Relaxed structures: AlAs

In AlAs, a fraction x of the As atoms was replaced by Sb. Every composition used one cell of 12 atoms with 6 of these sites, and the atoms and the lattice relaxed.

AlAs (P63/mmc), relaxed in rSCAN (VASP):
{"group": "P6_3/mmc", "cell": {"a": 3.752, "c": 5.908}, "sites": [["Al", "2a", 0, 0, 0], ["As", "2c", "1/3", "2/3", 0.25]]}

Al3SbAs2 (Cmcm), relaxed in PBEsol (VASP):
{"group": "Cmcm", "cell": {"a": 11.641, "b": 6.688, "c": 6.086}, "sites": [["Al", "4a", 0, 0, 0], ["Al", "8e", 0.1883, 0.5, 0], ["As", "8g", 0.1634, 0.1704, 0.75], ["Sb", "4c", 0, 0.3444, 0.25]]}

Al3SbAs2 (Cmcm), relaxed in OFR2 (VASP):
{"group": "Cmcm", "cell": {"a": 11.642, "b": 6.697, "c": 6.062}, "sites": [["Al", "4a", 0, 0, 0], ["Al", "8e", 0.1871, 0.5, 0], ["As", "8g", 0.1642, 0.1693, 0.75], ["Sb", "4c", 0, 0.3428, 0.25]]}

Al3Sb2As (Cmcm), relaxed in PBEsol (VASP):
{"group": "Cmcm", "cell": {"a": 12.031, "b": 6.881, "c": 6.215}, "sites": [["Al", "4a", 0, 0, 0], ["Al", "8e", 0.1433, 0.5, 0], ["As", "4c", 0, 0.328, 0.25], ["Sb", "8g", 0.1716, 0.1631, 0.75]]}

Al3Sb2As (Cmcm), relaxed in rSCAN (VASP):
{"group": "Cmcm", "cell": {"a": 12.104, "b": 6.926, "c": 6.191}, "sites": [["Al", "4a", 0, 0, 0], ["Al", "8e", 0.1432, 0.5, 0], ["As", "4c", 0, 0.3308, 0.25], ["Sb", "8g", 0.1702, 0.1642, 0.75]]}

Al3Sb2As (Cmcm), relaxed in OFR2 (VASP):
{"group": "Cmcm", "cell": {"a": 12.03, "b": 6.895, "c": 6.188}, "sites": [["Al", "4a", 0, 0, 0], ["Al", "8e", 0.1445, 0.5, 0], ["As", "4c", 0, 0.3298, 0.25], ["Sb", "8g", 0.1707, 0.1638, 0.75]]}

Al3Sb2As (Cmcm), relaxed in LDA (SIESTA):
{"group": "Cmcm", "cell": {"a": 11.968, "b": 6.839, "c": 6.203}, "sites": [["Al", "4a", 0, 0, 0], ["Al", "8e", 0.144, 0.5, 0], ["As", "4c", 0, 0.329, 0.25], ["Sb", "8g", 0.171, 0.1634, 0.75]]}

Al6Sb5As (P-62m), relaxed in PBEsol (VASP):
{"group": "P-62m", "cell": {"a": 6.986, "c": 6.322}, "sites": [["Al", "6i", 0, 0.3085, 0.2432], ["As", "1a", 0, 0, 0], ["Sb", "2c", "1/3", "2/3", 0], ["Sb", "3g", 0, 0.6571, 0.5]]}

Al6Sb5As (P-62m), relaxed in OFR2 (VASP):
{"group": "P-62m", "cell": {"a": 6.997, "c": 6.288}, "sites": [["Al", "6i", 0, 0.3107, 0.2436], ["As", "1a", 0, 0, 0], ["Sb", "2c", "1/3", "2/3", 0], ["Sb", "3g", 0, 0.6592, 0.5]]}
